Trigonal MgScPd4Sn2 from first principles

The starting structure is a calculated one from the Alexandria database (agm004797160).

Method
Structure relaxed by r2SCAN in our DFT code. Also run on that structure: the hybrid HSE06 (our DFT code). Relaxed separately: PBEsol (our DFT code) and the machine-learned potential PET-OMat-S.

Computing times, on virtual CPUs of a shared AMD EPYC server
Method | k-points | One run
r2SCAN (our DFT code) | 9×9×9 | 72 s on 1 CPU
r2SCAN (VASP) | 9×9×9 | not given
PBEsol (our DFT code) | 9×9×9 | 46 s on 1 CPU
v2-sregTM (VASP) | 9×9×9 | not given
r2SCAN+SOC (our DFT code) | 9×9×9 | 1.9 min on 2 CPUs
HSE06 (our DFT code) | 9×9×9 | 45 s on 16 CPUs
PET-OMat-S | n/a | under 1 s on 1 CPU
One run is the wall time to compute the 8-atom cell from scratch, at fixed geometry with those k-points, plus any analysis of its bands, orbitals and charges, which differs between methods.

HSE06 tends to make a metal's bands too wide and its moments too large, so a GGA is often nearer to measurement. The density of states is a broadened average over interpolated bands, and can be 20% or more from the value at the Fermi level itself.

Structure
The crystal is trigonal (R-3m). Its primitive cell in POSCAR format:
MgScPd4Sn2
1.0
2.2962 3.9771 0
-2.2962 3.9771 0
0 -2.6514 7.5026
Mg Sc Pd Sn
1 1 4 2
Direct
0.5 0.5 0.5
0 0 0
0.1253 0.1253 0.3758
0.8747 0.8747 0.6242
0.3753 0.3753 0.1258
0.6247 0.6247 0.8742
0.2494 0.2494 0.7482
0.7506 0.7506 0.2518

Stability
At 0 K, PBEsol finds no imaginary vibration at the zone centre.

Properties
Property | r2SCAN | HSE06 | PBEsol | PET-OMat-S
Formation energy (eV/atom) | −0.777 | n/a | −0.796 | −0.767
Volume per atom (Å³) | 17.13 | n/a | 16.81 | 17.57
Bulk modulus (GPa) | n/a | n/a | 134 | 114
Density of states at E_F (states/eV per atom) | 0.41 | 0.34 | 0.43 | n/a
Shear modulus (GPa) | n/a | n/a | 39 | 30
Debye temperature from elasticity (K) | n/a | n/a | 273 | 241
Highest phonon at Γ (cm⁻¹) | n/a | n/a | 242 | 235

It has no band gap in r2SCAN. It has none in HSE06 either.